Relaxed structures: CsCl3

In CsCl3, a fraction x of the Cl atoms was replaced by I. Every composition used one cell of 8 atoms with 6 of these sites, and the atoms and the lattice relaxed.

CsCl3 (R-3m), relaxed in LDA (VASP):
{"group": "R-3m", "cell": {"a": 5.902, "c": 11.132}, "sites": [["Cl", "3b", 0, 0, 0.5], ["Cl", "6c", 0, 0, 0.2961], ["Cs", "3a", 0, 0, 0]]}

CsCl3 (R-3m), relaxed in r2SCAN+D3(BJ)-ATM (our DFT code):
{"group": "R-3m", "cell": {"a": 6.163, "c": 11.488}, "sites": [["Cl", "3b", 0, 0, 0.5], ["Cl", "6c", 0, 0, 0.2998], ["Cs", "3a", 0, 0, 0]]}

CsCl3 (R-3m), relaxed in TM (VASP):
{"group": "R-3m", "cell": {"a": 6.06, "c": 11.414}, "sites": [["Cl", "3b", 0, 0, 0.5], ["Cl", "6c", 0, 0, 0.2981], ["Cs", "3a", 0, 0, 0]]}

CsCl3 (R-3m), relaxed in r2SCAN0 (our DFT code):
{"group": "R-3m", "cell": {"a": 6.214, "c": 11.499}, "sites": [["Cl", "3b", 0, 0, 0.5], ["Cl", "6c", 0, 0, 0.3025], ["Cs", "3a", 0, 0, 0]]}

CsICl2 (R-3m), relaxed in r2SCAN0 (our DFT code):
{"group": "R-3m", "cell": {"a": 6.335, "c": 12.376}, "sites": [["Cl", "6c", 0, 0, 0.2951], ["Cs", "3a", 0, 0, 0], ["I", "3b", 0, 0, 0.5]]}

CsICl2 (R-3m), relaxed in HSE06 (our DFT code):
{"group": "R-3m", "cell": {"a": 6.48, "c": 12.525}, "sites": [["Cl", "6c", 0, 0, 0.2972], ["Cs", "3a", 0, 0, 0], ["I", "3b", 0, 0, 0.5]]}

CsICl2 (R-3m), relaxed in LDA (CP2K):
{"group": "R-3m", "cell": {"a": 6.031, "c": 12.19}, "sites": [["Cl", "6c", 0, 0, 0.2902], ["Cs", "3a", 0, 0, 0], ["I", "3b", 0, 0, 0.5]]}

CsI2Cl (R-3m), relaxed in r2SCAN (our DFT code):
{"group": "R-3m", "cell": {"a": 6.933, "c": 12.983}, "sites": [["Cl", "3b", 0, 0, 0.5], ["Cs", "3a", 0, 0, 0], ["I", "6c", 0, 0, 0.2952]]}

CsI2Cl (R-3m), relaxed in PBEsol (our DFT code):
{"group": "R-3m", "cell": {"a": 6.757, "c": 12.781}, "sites": [["Cl", "3b", 0, 0, 0.5], ["Cs", "3a", 0, 0, 0], ["I", "6c", 0, 0, 0.2944]]}

CsI2Cl (R-3m), relaxed in LDA (VASP):
{"group": "R-3m", "cell": {"a": 6.529, "c": 12.465}, "sites": [["Cl", "3b", 0, 0, 0.5], ["Cs", "3a", 0, 0, 0], ["I", "6c", 0, 0, 0.29]]}

CsI2Cl (R-3m), relaxed in r2SCAN+D3(BJ)-ATM (our DFT code):
{"group": "R-3m", "cell": {"a": 6.841, "c": 12.859}, "sites": [["Cl", "3b", 0, 0, 0.5], ["Cs", "3a", 0, 0, 0], ["I", "6c", 0, 0, 0.2935]]}

CsI2Cl (R-3m), relaxed in TM (VASP):
{"group": "R-3m", "cell": {"a": 6.725, "c": 12.759}, "sites": [["Cl", "3b", 0, 0, 0.5], ["Cs", "3a", 0, 0, 0], ["I", "6c", 0, 0, 0.2919]]}

CsI2Cl (R-3m), relaxed in r2SCAN0 (our DFT code):
{"group": "R-3m", "cell": {"a": 6.93, "c": 12.908}, "sites": [["Cl", "3b", 0, 0, 0.5], ["Cs", "3a", 0, 0, 0], ["I", "6c", 0, 0, 0.2967]]}

CsI2Cl (R-3m), relaxed in HSE06 (our DFT code):
{"group": "R-3m", "cell": {"a": 7.071, "c": 13.11}, "sites": [["Cl", "3b", 0, 0, 0.5], ["Cs", "3a", 0, 0, 0], ["I", "6c", 0, 0, 0.2997]]}

Cs2I5Cl (R-3m), relaxed in PBEsol (our DFT code):
{"group": "R-3m", "cell": {"a": 6.749, "c": 26.416}, "sites": [["Cl", "3b", 0, 0, 0.5], ["Cs", "6c", 0, 0, 0.2526], ["I", "3a", 0, 0, 0], ["I", "6c", 0, 0, 0.1097], ["I", "6c", 0, 0, 0.4004]]}

Cs2I5Cl (R-3m), relaxed in r2SCAN0 (our DFT code):
{"group": "R-3m", "cell": {"a": 6.934, "c": 26.642}, "sites": [["Cl", "3a", 0, 0, 0], ["Cs", "6c", 0, 0, 0.2475], ["I", "3b", 0, 0, 0.5], ["I", "6c", 0, 0, 0.0985], ["I", "6c", 0, 0, 0.3912]]}

Cs2I5Cl (R-3m), relaxed in HSE06 (our DFT code):
{"group": "R-3m", "cell": {"a": 7.065, "c": 27.092}, "sites": [["Cl", "3a", 0, 0, 0], ["Cs", "6c", 0, 0, 0.2488], ["I", "3b", 0, 0, 0.5], ["I", "6c", 0, 0, 0.0971], ["I", "6c", 0, 0, 0.3929]]}

Cs2I5Cl (R-3m), relaxed in LDA (CP2K):
{"group": "R-3m", "cell": {"a": 6.565, "c": 26.149}, "sites": [["Cl", "3a", 0, 0, 0], ["Cs", "6c", 0, 0, 0.2475], ["I", "3b", 0, 0, 0.5], ["I", "6c", 0, 0, 0.1014], ["I", "6c", 0, 0, 0.3884]]}

CsI3 (R-3m), relaxed in TM (VASP):
{"group": "R-3m", "cell": {"a": 6.77, "c": 13.574}, "sites": [["Cs", "3a", 0, 0, 0], ["I", "3b", 0, 0, 0.5], ["I", "6c", 0, 0, 0.2853]]}

CsI3 (R-3m), relaxed in r2SCAN0 (our DFT code):
{"group": "R-3m", "cell": {"a": 6.964, "c": 13.745}, "sites": [["Cs", "3a", 0, 0, 0], ["I", "3b", 0, 0, 0.5], ["I", "6c", 0, 0, 0.2889]]}

CsI3 (R-3m), relaxed in LDA (CP2K):
{"group": "R-3m", "cell": {"a": 6.611, "c": 13.548}, "sites": [["Cs", "3a", 0, 0, 0], ["I", "3b", 0, 0, 0.5], ["I", "6c", 0, 0, 0.2842]]}
